Crystal record: Pb4P2S5Te2 (R-3m)

Pb4P2S5Te2 was modelled from Pb4Sb2S5Te2 (R-3m; itself made from Pb4Bi2S5Te2 by substitution) by replacing Sb by P.

Method
Structure relaxed by r2SCAN+rVV10 in the program VASP. Also run on that structure: the hybrid HSE06 (VASP). Relaxed separately: rev-vdW-DF2 (VASP).

Computing times, on virtual CPUs of a shared Intel Xeon server
Method | k-points | One run
r2SCAN+rVV10 (VASP) | 7×7×7 | 4.6 min on 16 CPUs
rev-vdW-DF2 (VASP) | 7×7×7 | 2.7 min on 16 CPUs
HSE06 (VASP) | 4×4×4 | 13 min on 16 CPUs
One run is the wall time to compute the 13-atom cell from scratch, at fixed geometry with those k-points, plus any analysis of its bands, orbitals and charges, which differs between methods.

A machine-learned potential finds that this structure, once disturbed, distorts and gains at least 23 meV per atom. Spin-orbit coupling is left out of the properties listed below, though the crystal holds Pb and Te. The formation energy's elemental references include orthorhombic P and the S8 molecule.

Properties
Property | r2SCAN+rVV10 | HSE06 | rev-vdW-DF2
Band gap (eV) | 0.28 | 0.42 | 0.07
Formation energy (eV/atom) | −0.349 | n/a | −0.343
Volume per atom (Å³) | 25.15 | n/a | 25.18

The r2SCAN+rVV10 gap is so narrow that the bands may be crossed or inverted.

Structure
data_Pb4P2S5Te2
_symmetry_space_group_name_H-M 'R-3m'
_symmetry_Int_Tables_number 166
_cell_length_a 4.014
_cell_length_b 4.014
_cell_length_c 70.265
_cell_angle_alpha 90
_cell_angle_beta 90
_cell_angle_gamma 120
loop_
_atom_site_label
_atom_site_fract_x
_atom_site_fract_y
_atom_site_fract_z
S1 0 0 0.2313
S2 0 0 0.3845
S3 0 0 0
P1 0 0 0.4562
Te1 0 0 0.1435
Pb1 0 0 0.0771
Pb2 0 0 0.3077

Te has 3 P at 2.73 Å; Pb has 6 S at 2.91 to 2.95 Å.